Relaxed structures: KCl3

Films of KCl3 with (001) faces were cut to different thicknesses. Each has the bulk's composition, and bare surfaces. The in-plane lattice was held at the bulk's, and all atoms relaxed.

KCl3 (P-1), relaxed in HSE06:
{"group": "P-1", "cell": {"a": 5.589, "b": 6.201, "c": 8.194, "alpha": 103.33, "beta": 91.24, "gamma": 90.88}, "sites": [["Cl", "2i", 0.1703, 0.1788, 0.9416], ["Cl", "2i", 0.2489, 0.7166, 0.44], ["Cl", "2i", 0.434, 0.2387, 0.7841], ["K", "2i", 0.242, 0.2035, 0.3762]]}

The (001) surface of KCl3 (P-1), 7.6 Å film, relaxed in r2SCAN:
8
Lattice="5.4646 0.0515 0 -0.3273 6.1276 0 0 0 19.3714" pbc="T T F"
Cl 0.828 0.821 6.293
Cl 2.322 1.644 7.547
K 4.075 5.535 8.631
Cl 4.136 2.503 9.177
Cl 1.335 5.221 10.195
K 1.395 2.189 10.74
Cl 3.149 6.08 11.824
Cl 4.97 0.775 13.078

The (001) surface of KCl3 (P-1), 7.6 Å film, relaxed in PBEsol:
8
Lattice="5.4761 0.0006 0 -0.3853 6.1496 0 0 0 19.3714" pbc="T T F"
Cl 0.88 0.723 6.389
Cl 2.375 1.6 7.635
K 4.037 5.532 8.636
Cl 4.117 2.509 9.167
Cl 1.293 5.187 10.204
K 1.374 2.164 10.735
Cl 3.036 6.096 11.736
Cl 4.916 0.824 12.982

The (001) surface of KCl3 (P-1), 7.6 Å film, relaxed in HSE06:
8
Lattice="5.57 0.1239 0 -0.2531 6.1928 0 0 0 19.3714" pbc="T T F"
Cl 1.047 0.681 6.029
Cl 2.443 1.524 7.252
K 4.214 5.577 8.863
Cl 4.257 2.502 9.066
Cl 1.42 5.381 10.305
K 1.463 2.306 10.508
Cl 3.487 0.167 12.119
Cl 4.883 1.009 13.342

The (001) surface of KCl3 (P-1), 15.2 Å film, relaxed in r2SCAN:
16
Lattice="5.4646 0.0515 0 -0.3273 6.1276 0 0 0 26.9612" pbc="T T F"
Cl 0.763 0.903 6.285
Cl 2.278 1.655 7.576
K 3.993 5.454 8.506
Cl 4.094 2.423 9.209
Cl 1.24 5.089 10.048
K 1.373 2.088 10.8
Cl 3.008 5.799 11.666
Cl 4.911 0.418 12.937
Cl 1.22 2.722 14.024
Cl 2.796 3.469 15.295
K 4.758 1.052 16.161
Cl 4.564 4.18 16.913
Cl 2.038 0.718 17.752
K 1.811 3.814 18.455
Cl 3.854 1.486 19.385
Cl -0.096 2.187 20.677

The (001) surface of KCl3 (P-1), 15.2 Å film, relaxed in PBEsol:
16
Lattice="5.4761 0.0006 0 -0.3853 6.1496 0 0 0 26.9612" pbc="T T F"
Cl 0.855 0.829 6.42
Cl 2.365 1.652 7.702
K 3.991 5.511 8.56
Cl 4.112 2.493 9.242
Cl 1.23 5.112 10.101
K 1.402 2.129 10.843
Cl 2.956 5.875 11.636
Cl 4.93 0.499 12.905
Cl 1.185 2.594 14.056
Cl 2.775 3.368 15.325
K 4.713 0.964 16.118
Cl 4.5 4.13 16.86
Cl 2.003 0.6 17.719
K 1.739 3.731 18.402
Cl 3.75 1.441 19.259
Cl 5.26 2.264 20.541

The (001) surface of KCl3 (P-1), 22.8 Å film, relaxed in r2SCAN:
24
Lattice="5.4646 0.0515 0 -0.3273 6.1276 0 0 0 34.5511" pbc="T T F"
Cl 0.774 0.932 6.259
Cl 2.288 1.681 7.557
K 3.993 5.472 8.459
Cl 4.099 2.443 9.189
Cl 1.237 5.094 9.996
K 1.38 2.1 10.781
Cl 3.004 5.79 11.608
Cl 4.914 0.4 12.882
Cl 1.174 2.711 14.002
Cl 2.759 3.425 15.293
K 4.675 0.965 16.074
Cl 4.526 4.094 16.907
Cl 1.939 0.591 17.644
K 1.79 3.72 18.477
Cl 3.705 1.26 19.258
Cl 5.29 1.974 20.549
Cl 1.551 4.285 21.669
Cl 3.133 5.023 22.943
K 5.085 2.586 23.771
Cl 4.901 5.719 24.556
Cl 2.366 2.242 25.363
K 2.145 5.341 26.092
Cl 4.177 3.004 26.994
Cl 0.226 3.702 28.292

The (001) surface of KCl3 (P-1), 22.8 Å film, relaxed in PBEsol:
24
Lattice="5.4761 0.0006 0 -0.3853 6.1496 0 0 0 34.5511" pbc="T T F"
Cl 0.872 0.843 6.414
Cl 2.378 1.67 7.699
K 4 5.528 8.546
Cl 4.121 2.511 9.241
Cl 1.236 5.126 10.087
K 1.413 2.148 10.849
Cl 2.962 5.884 11.618
Cl 4.941 0.507 12.885
Cl 1.184 2.599 14.073
Cl 2.773 3.361 15.362
K 4.674 0.929 16.071
Cl 4.493 4.102 16.898
Cl 1.942 0.537 17.653
K 1.761 3.71 18.48
Cl 3.662 1.278 19.189
Cl 5.251 2.04 20.478
Cl 1.494 4.132 21.666
Cl 3.088 4.905 22.934
K 5.022 2.491 23.702
Cl 4.814 5.663 24.464
Cl 2.314 2.128 25.31
K 2.05 5.261 26.006
Cl 4.057 2.969 26.852
Cl 0.088 3.795 28.137
